Relaxed structures: BP

Films of BP with (110) faces were cut to different thicknesses. Each has the bulk's composition, and bare surfaces. The in-plane lattice was held at the bulk's, and all atoms relaxed.

The (110) surface of BP (F-43m), 4.8 Å film, relaxed in r2SCAN (VASP):
6
Lattice="4.532 0 0 0 3.2046 0 0 0 16.1965" pbc="T T F"
P 3.361 0 6.337
B 2.434 1.602 6.819
B 4.41 0 8.098
P 0.994 1.602 8.098
B 2.434 1.602 9.377
P 3.361 0 9.859

The (110) surface of BP (F-43m), 9.6 Å film, relaxed in r2SCAN (VASP):
12
Lattice="4.532 0 0 0 3.2046 0 0 0 20.9913" pbc="T T F"
P 3.408 0 6.356
B 2.469 1.602 6.831
B 4.488 0 8.078
P 1.059 1.602 8.087
P 3.35 0 9.684
B 2.221 1.602 9.704
B 4.487 0 11.287
P 1.084 1.602 11.307
P 3.325 0 12.904
B 2.222 1.602 12.914
B 0.203 0 14.16
P 1.142 1.602 14.635

The (110) surface of BP (F-43m), 9.6 Å film, relaxed in LDA (CP2K):
12
Lattice="4.4903 0 0 0 3.1751 0 0 0 20.9913" pbc="T T F"
P 3.385 0 6.393
B 2.447 1.588 6.865
B 4.444 0 8.103
P 1.047 1.588 8.11
P 3.317 0 9.692
B 2.199 1.588 9.711
B 4.444 0 11.28
P 1.072 1.588 11.299
P 3.292 0 12.881
B 2.199 1.588 12.888
B 0.202 0 14.126
P 1.139 1.588 14.598

The (110) surface of BP (F-43m), 14.4 Å film, relaxed in r2SCAN (VASP):
18
Lattice="4.532 0 0 0 3.2046 0 0 0 25.786" pbc="T T F"
P 3.426 0 6.35
B 2.487 1.602 6.824
B 4.504 0 8.073
P 1.076 1.602 8.08
P 3.369 0 9.679
B 2.239 1.602 9.697
B 4.496 0 11.289
P 1.097 1.602 11.291
P 3.365 0 12.893
B 2.233 1.602 12.893
B 4.496 0 14.497
P 1.097 1.602 14.495
P 3.369 0 16.107
B 2.239 1.602 16.089
B 4.504 0 17.713
P 1.076 1.602 17.706
B 2.487 1.602 18.962
P 3.426 0 19.436

The (110) surface of BP (F-43m), 14.4 Å film, relaxed in LDA (CP2K):
18
Lattice="4.4903 0 0 0 3.1751 0 0 0 25.786" pbc="T T F"
P 3.403 0 6.409
B 2.465 1.588 6.879
B 4.462 0 8.121
P 1.064 1.588 8.126
P 3.337 0 9.709
B 2.217 1.588 9.726
B 4.453 0 11.304
P 1.085 1.588 11.306
P 3.332 0 12.893
B 2.211 1.588 12.893
B 4.453 0 14.482
P 1.085 1.588 14.48
P 3.337 0 16.077
B 2.217 1.588 16.06
B 4.462 0 17.665
P 1.064 1.588 17.66
B 2.465 1.588 18.907
P 3.403 0 19.377

The (110) surface of BP (F-43m), 19.2 Å film, relaxed in r2SCAN (VASP):
24
Lattice="4.532 0 0 0 3.2046 0 0 0 30.5808" pbc="T T F"
P 3.434 0 6.343
B 2.495 1.602 6.816
B 4.513 0 8.065
P 1.085 1.602 8.072
P 3.378 0 9.671
B 2.248 1.602 9.689
B 4.505 0 11.281
P 1.106 1.602 11.283
P 3.373 0 12.885
B 2.241 1.602 12.886
B 4.506 0 14.489
P 1.107 1.602 14.489
P 3.373 0 16.092
B 2.24 1.602 16.092
B 4.507 0 17.695
P 1.107 1.602 17.696
P 3.372 0 19.297
B 2.239 1.602 19.299
B 4.514 0 20.892
P 1.112 1.602 20.91
P 3.351 0 22.508
B 2.247 1.602 22.515
B 0.229 0 23.765
P 1.168 1.602 24.238

The (110) surface of BP (F-43m), 19.2 Å film, relaxed in LDA (CP2K):
24
Lattice="4.4903 0 0 0 3.1751 0 0 0 30.5808" pbc="T T F"
P 3.412 0 6.426
B 2.474 1.588 6.896
B 4.471 0 8.137
P 1.073 1.588 8.142
P 3.346 0 9.725
B 2.227 1.588 9.742
B 4.463 0 11.321
P 1.094 1.588 11.322
P 3.341 0 12.909
B 2.219 1.588 12.909
B 4.463 0 14.497
P 1.095 1.588 14.496
P 3.34 0 16.085
B 2.218 1.588 16.084
B 4.464 0 17.672
P 1.096 1.588 17.672
P 3.339 0 19.259
B 2.218 1.588 19.26
B 4.472 0 20.839
P 1.101 1.588 20.855
P 3.319 0 22.439
B 2.226 1.588 22.443
B 0.229 0 23.685
P 1.167 1.588 24.155
